Relaxed structures: Y2RhSn

Films of Y2RhSn with (100) faces were cut to different thicknesses. Each has the bulk's composition, and bare surfaces. Indices refer to the conventional cell of the ordered crystal (P21/m). The in-plane lattice was held at the bulk's, and all atoms relaxed.

Y2RhSn (P21/m), relaxed in r2SCAN+D3(BJ):
{"group": "P2_1/m", "cell": {"a": 6.21, "b": 3.887, "c": 8.639, "beta": 110.09}, "sites": [["Rh", "2e", 0.1185, 0.75, 0.7958], ["Sn", "2e", 0.3735, 0.25, 0.7045], ["Y", "2e", 0.175, 0.75, 0.393], ["Y", "2e", 0.255, 0.25, 0.0452]]}

The (100) surface of Y2RhSn (P21/m), 5.8 Å film, relaxed in r2SCAN:
8
Lattice="3.9026 0 0 0 8.7009 0 0 0 17.3611" pbc="T T F"
Sn 2.927 1.168 6.491
Y 2.927 6.851 7.271
Y 0.976 3.423 7.669
Rh 0.976 8.562 8.151
Rh 2.927 4.654 9.21
Y 2.927 1.092 9.692
Y 0.976 6.364 10.09
Sn 0.976 3.347 10.87

The (100) surface of Y2RhSn (P21/m), 5.8 Å film, relaxed in PBEsol:
8
Lattice="3.8539 0 0 0 8.5755 0 0 0 17.3611" pbc="T T F"
Sn 2.89 1.16 6.499
Y 2.89 6.707 7.265
Y 0.963 3.38 7.694
Rh 0.963 8.425 8.119
Rh 2.89 4.6 9.242
Y 2.89 1.069 9.667
Y 0.963 6.318 10.096
Sn 0.963 3.289 10.862

The (100) surface of Y2RhSn (P21/m), 5.8 Å film, relaxed in r2SCAN+D3(BJ):
8
Lattice="3.8867 0 0 0 8.6399 0 0 0 17.3611" pbc="T T F"
Sn 2.915 1.164 6.48
Y 2.915 6.791 7.262
Y 0.972 3.4 7.67
Rh 0.972 8.502 8.141
Rh 2.915 4.621 9.22
Y 2.915 1.082 9.691
Y 0.972 6.332 10.099
Sn 0.972 3.319 10.881

The (100) surface of Y2RhSn (P21/m), 11.6 Å film, relaxed in r2SCAN+D3(BJ):
16
Lattice="3.8867 0 0 0 8.6399 0 0 0 23.1774" pbc="T T F"
Sn 2.915 1.207 6.443
Y 2.915 6.766 7.264
Y 0.972 3.418 7.674
Rh 0.972 8.538 7.983
Rh 2.915 4.576 9.26
Y 2.915 0.94 9.719
Y 0.972 6.417 10.181
Sn 0.972 3.251 10.823
Sn 2.915 7.793 12.355
Y 2.915 4.627 12.996
Y 0.972 1.465 13.458
Rh 0.972 6.468 13.917
Rh 2.915 2.506 15.194
Y 2.915 7.626 15.503
Y 0.972 4.278 15.913
Sn 0.972 1.197 16.734

The (100) surface of Y2RhSn (P21/m), 17.4 Å film, relaxed in r2SCAN:
24
Lattice="3.9026 0 0 0 8.7009 0 0 0 28.9938" pbc="T T F"
Sn 2.927 1.254 6.418
Y 2.927 6.863 7.234
Y 0.976 3.473 7.649
Rh 0.976 8.633 7.946
Rh 2.927 4.644 9.223
Y 2.927 0.972 9.684
Y 0.976 6.48 10.144
Sn 0.976 3.303 10.798
Sn 2.927 7.87 12.324
Y 2.927 4.673 13.006
Y 0.976 1.477 13.461
Rh 0.976 6.542 13.827
Rh 2.927 2.487 15.167
Y 2.927 7.552 15.533
Y 0.976 4.356 15.988
Sn 0.976 1.159 16.669
Sn 2.927 5.726 18.195
Y 2.927 2.549 18.85
Y 0.976 8.056 19.31
Rh 0.976 4.385 19.77
Rh 2.927 0.396 21.048
Y 2.927 5.556 21.345
Y 0.976 2.166 21.759
Sn 0.976 7.775 22.576

The (100) surface of Y2RhSn (P21/m), 17.4 Å film, relaxed in PBEsol:
24
Lattice="3.8539 0 0 0 8.5755 0 0 0 28.9938" pbc="T T F"
Sn 2.89 1.172 6.476
Y 2.89 6.662 7.296
Y 0.963 3.371 7.718
Rh 0.963 8.439 7.992
Rh 2.89 4.526 9.298
Y 2.89 0.915 9.722
Y 0.963 6.36 10.204
Sn 0.963 3.195 10.846
Sn 2.89 7.749 12.335
Y 2.89 4.57 13.009
Y 0.963 1.433 13.474
Rh 0.963 6.435 13.823
Rh 2.89 2.464 15.171
Y 2.89 7.465 15.519
Y 0.963 4.328 15.985
Sn 0.963 1.149 16.659
Sn 2.89 5.704 18.148
Y 2.89 2.538 18.79
Y 0.963 7.983 19.272
Rh 0.963 4.373 19.695
Rh 2.89 0.46 21.001
Y 2.89 5.528 21.276
Y 0.963 2.237 21.698
Sn 0.963 7.726 22.518

The (100) surface of Y2RhSn (P21/m), 17.4 Å film, relaxed in r2SCAN+D3(BJ):
24
Lattice="3.8867 0 0 0 8.6399 0 0 0 28.9938" pbc="T T F"
Sn 2.915 1.244 6.435
Y 2.915 6.8 7.256
Y 0.972 3.447 7.676
Rh 0.972 8.57 7.97
Rh 2.915 4.606 9.259
Y 2.915 0.969 9.708
Y 0.972 6.44 10.172
Sn 0.972 3.271 10.824
Sn 2.915 7.82 12.33
Y 2.915 4.635 13.009
Y 0.972 1.459 13.463
Rh 0.972 6.498 13.827
Rh 2.915 2.468 15.166
Y 2.915 7.507 15.531
Y 0.972 4.33 15.985
Sn 0.972 1.145 16.664
Sn 2.915 5.695 18.17
Y 2.915 2.526 18.821
Y 0.972 7.996 19.286
Rh 0.972 4.359 19.735
Rh 2.915 0.396 21.024
Y 2.915 5.518 21.318
Y 0.972 2.165 21.738
Sn 0.972 7.722 22.558
